Relaxed structures: Ba3Ag4Sn2

Films of Ba3Ag4Sn2 with (010) faces were cut to different thicknesses. Each has the bulk's composition, and bare surfaces. Indices refer to the conventional cell of the ordered crystal (C2/m). On the hexagonal axes of the simpler crystal in which Ag and Sn aren't told apart, (010) is of the type {11-20}. The in-plane lattice was held at the bulk's, and all atoms relaxed.

The (010) surface of Ba3Ag4Sn2 (C2/m), 4.8 Å film, relaxed in PBEsol:
18
Lattice="9.4501 0.0013 0 -2.5211 12.1215 0 0 0 15.4013" pbc="T T F"
Ba 6.329 1.441 6.313
Ba 0.6 10.682 6.313
Sn 2.976 2.184 6.491
Sn 3.953 9.939 6.491
Ag 3.989 4.8 6.62
Ba -1.261 6.061 6.65
Ag 2.94 7.323 6.62
Ag 0.387 2.684 6.929
Ag 6.542 9.439 6.929
Ag 7.802 3.378 8.472
Ag -0.873 8.744 8.472
Ba 0 0 8.752
Ag 4.201 1.262 8.781
Ag 2.728 10.861 8.781
Sn 5.213 3.878 8.91
Sn 1.715 8.245 8.91
Ba 1.861 4.621 9.089
Ba 5.068 7.502 9.089

The (010) surface of Ba3Ag4Sn2 (C2/m), 4.8 Å film, relaxed in r2SCAN:
18
Lattice="9.5736 0.1119 0 -2.4123 12.3778 0 0 0 15.4013" pbc="T T F"
Ba 6.437 1.514 6.277
Ba 0.724 10.976 6.277
Sn 3.051 2.261 6.504
Sn 4.11 10.228 6.504
Ag 4.017 4.933 6.592
Ba -1.206 6.189 6.586
Ag 3.144 7.556 6.592
Ag 0.453 2.708 6.994
Ag 6.708 9.782 6.994
Ag 7.914 3.593 8.407
Ag -0.753 8.897 8.407
Ba 0 0 8.815
Ag 4.35 1.367 8.81
Ag 2.811 11.122 8.81
Sn 5.316 4.039 8.897
Sn 1.845 8.45 8.897
Ba 1.931 4.787 9.124
Ba 5.231 7.703 9.124

The (010) surface of Ba3Ag4Sn2 (C2/m), 7.2 Å film, relaxed in PBEsol:
27
Lattice="9.4501 0.0013 0 -2.5211 12.1215 0 0 0 17.8027" pbc="T T F"
Ba 6.218 1.451 6.419
Sn 2.874 2.152 6.384
Sn 4.055 9.971 6.384
Ba 0.711 10.672 6.419
Ag 3.996 4.751 6.565
Ag 2.932 7.371 6.565
Ba -1.261 6.061 6.705
Ag 0.204 2.683 6.81
Ag 6.725 9.44 6.81
Ba 0 0 8.901
Ag 3.834 1.185 8.901
Ag 7.982 3.364 8.901
Sn 5.306 3.865 8.901
Ba 1.886 4.508 8.901
Ba 5.043 7.615 8.901
Sn 1.623 8.258 8.901
Ag -1.054 8.758 8.901
Ag 3.095 10.938 8.901
Ag 0.204 2.683 10.993
Ag 6.725 9.44 10.993
Ba -1.261 6.061 11.098
Ag 3.996 4.751 11.238
Ag 2.932 7.371 11.238
Ba 6.218 1.451 11.383
Sn 2.874 2.152 11.419
Sn 4.055 9.971 11.419
Ba 0.711 10.672 11.383

The (010) surface of Ba3Ag4Sn2 (C2/m), 9.6 Å film, relaxed in PBEsol:
36
Lattice="9.4501 0.0013 0 -2.5211 12.1215 0 0 0 20.204" pbc="T T F"
Sn 2.811 1.956 6.338
Sn 4.118 10.167 6.338
Ba 6.151 1.68 6.557
Ag 3.9 4.607 6.614
Ag 3.029 7.516 6.614
Ba 0.778 10.443 6.557
Ba -1.261 6.061 6.664
Ag 0.24 2.67 6.787
Ag 6.689 9.453 6.787
Sn 5.717 4.726 8.691
Sn 1.212 7.397 8.691
Ag 3.543 0.877 8.881
Ag 8.178 3.42 8.908
Ag -1.249 8.703 8.908
Ag 3.386 11.246 8.881
Ba 0 0 8.969
Ba 2.178 4.066 9.192
Ba 4.751 8.057 9.192
Ba 6.011 1.996 11.012
Ba 0.917 10.127 11.012
Ba -1.261 6.061 11.235
Ag 0.012 2.642 11.296
Ag 4.647 5.185 11.323
Ag 2.282 6.938 11.323
Ag 6.917 9.481 11.296
Sn 2.472 1.336 11.514
Sn 4.457 10.787 11.514
Ag 7.95 3.392 13.417
Ag -1.021 8.73 13.417
Ba 0 0 13.541
Ag 4.29 1.455 13.59
Ba 2.038 4.382 13.647
Ba 4.891 7.741 13.647
Ag 2.639 10.668 13.59
Sn 5.378 4.106 13.866
Sn 1.551 8.017 13.866
